Relaxed structures: Ga2Te5

In Ga2Te5, every Ga atom was replaced by B, In or Tl. Each began in the structure of Ga2Te5, and the atoms and the lattice relaxed within its symmetry.

Ga2Te5 (I4/m), relaxed in LAK (VASP):
{"group": "I4/m", "cell": {"a": 8.409, "c": 7.073}, "sites": [["Ga", "4d", 0, 0.5, 0.25], ["Te", "2a", 0, 0, 0], ["Te", "8h", 0.167, 0.6734, 0]]}

Ga2Te5 (I4/m), relaxed in rev-vdW-DF2 (CP2K):
{"group": "I4/m", "cell": {"a": 8.047, "c": 6.978}, "sites": [["Ga", "4d", 0, 0.5, 0.25], ["Te", "2a", 0, 0, 0], ["Te", "8h", 0.1672, 0.3068, 0.5]]}

B2Te5 (I4/m), relaxed in LAK (VASP):
{"group": "I4/m", "cell": {"a": 8.179, "c": 6.225}, "sites": [["B", "4d", 0, 0.5, 0.25], ["Te", "2a", 0, 0, 0], ["Te", "8h", 0.1426, 0.3503, 0]]}

B2Te5 (I4/m), relaxed in rev-vdW-DF2 (CP2K):
{"group": "I4/m", "cell": {"a": 7.823, "c": 6.186}, "sites": [["B", "4d", 0, 0.5, 0.25], ["Te", "2a", 0, 0, 0], ["Te", "8h", 0.1412, 0.6686, 0.5]]}

In2Te5 (I4/m), relaxed in LAK (VASP):
{"group": "I4/m", "cell": {"a": 8.507, "c": 7.591}, "sites": [["In", "4d", 0, 0.5, 0.25], ["Te", "2a", 0, 0, 0], ["Te", "8h", 0.1764, 0.6827, 0]]}

In2Te5 (I4/m), relaxed in rev-vdW-DF2 (CP2K):
{"group": "I4/m", "cell": {"a": 8.155, "c": 7.458}, "sites": [["In", "4d", 0, 0.5, 0.25], ["Te", "2a", 0, 0, 0], ["Te", "8h", 0.1775, 0.2985, 0.5]]}

Tl2Te5 (I4/m), relaxed in LAK (VASP):
{"group": "I4/m", "cell": {"a": 8.503, "c": 7.786}, "sites": [["Te", "2a", 0, 0, 0], ["Te", "8h", 0.184, 0.6886, 0], ["Tl", "4d", 0, 0.5, 0.25]]}

Tl2Te5 (I4/m), relaxed in rev-vdW-DF2 (CP2K):
{"group": "I4/m", "cell": {"a": 8.138, "c": 7.61}, "sites": [["Te", "2a", 0, 0, 0], ["Te", "8h", 0.1847, 0.2878, 0.5], ["Tl", "4d", 0, 0.5, 0.25]]}
